Crystal record: TlGeSbBr6 (P312)

The starting structure is a calculated one from the Alexandria database (agm005092294).

We optimised the atoms and lattice with plane-wave r2SCAN in our DFT code, keeping the symmetry. For comparison we relaxed it with the hybrid HSE06 (VASP), PBEsol (our DFT code) and the machine-learned potential PET-OMat-S.

Computing times, on virtual CPUs of a shared AMD EPYC server
Method | k-points | One run
r2SCAN (our DFT code) | 4×4×4 | 39 s on 1 CPU
PBEsol (our DFT code) | 4×4×4 | 25 s on 1 CPU
revTPSS (VASP) | 4×4×4 | not given
OFR2 (VASP) | 4×4×4 | not given
DD-r2SCANH (VASP) | 2×2×2 | not given
HSE06 (VASP) | 3×3×3 | not given
PET-OMat-S | n/a | under 1 s on 1 CPU
One run is the wall time to compute the 9-atom cell from scratch, at fixed geometry with those k-points, plus any analysis of its bands, orbitals and charges, which differs between methods. One run of DD-r2SCANH (VASP) leaves out the run for its permittivity. Semilocal runs correct the energies, forces and stresses of HSE06 (VASP) for a coarse k-mesh, and a single run's time leaves them out.

Spin-orbit coupling is left out of the properties listed below, though the crystal holds Sb and Tl. The formation energy's elemental references include the Br2 molecule. The HSE06 k-mesh is coarse, which can put its gap about 0.05 eV off.

The crystal is trigonal (P312). Its primitive cell in extended XYZ format, in Å:
9
Lattice="7.2175 0 0 -3.6088 6.2506 0 0 0 7.2557" pbc="T T T"
Ge 0 4.167 3.504
Br -2.281 3.957 1.861
Br 1.322 2.297 1.861
Br 0.959 6.247 1.861
Br -0.959 6.247 5.147
Br -1.322 2.297 5.147
Br 2.281 3.957 5.147
Sb 3.609 2.084 3.504
Tl 0 0 7.132

Tl has 6 Br at 3.31 Å; Ge has 6 Br at 2.82 Å; Sb has 6 Br at 2.82 Å.

Property | r2SCAN | HSE06 | PBEsol | PET-OMat-S
Band gap (eV) | 2.29 | 2.80 | 1.78 | n/a
Formation energy (eV/atom) | −0.818 | −0.741 | −0.773 | −0.821
Volume per atom (Å³) | 36.37 | 37.44 | 34.95 | 38.09
Bulk modulus (GPa) | n/a | n/a | 16 | 13
Harmonic-mean hole mass (m_e) | 0.56 | n/a | 0.48 | n/a
Mean electronic permittivity | 4.70 | n/a | 5.30 | n/a
Shear modulus (GPa) | n/a | n/a | 5 | 5

In r2SCAN the gap is direct; the valence edge is mainly Br p. Local-orbital vdW-DF2 in the program SIESTA disagrees on the formation energy, giving −1.105 eV/atom.

At 0 K, r2SCAN finds it unstable, with imaginary vibration at the zone centre (down to 61i cm⁻¹).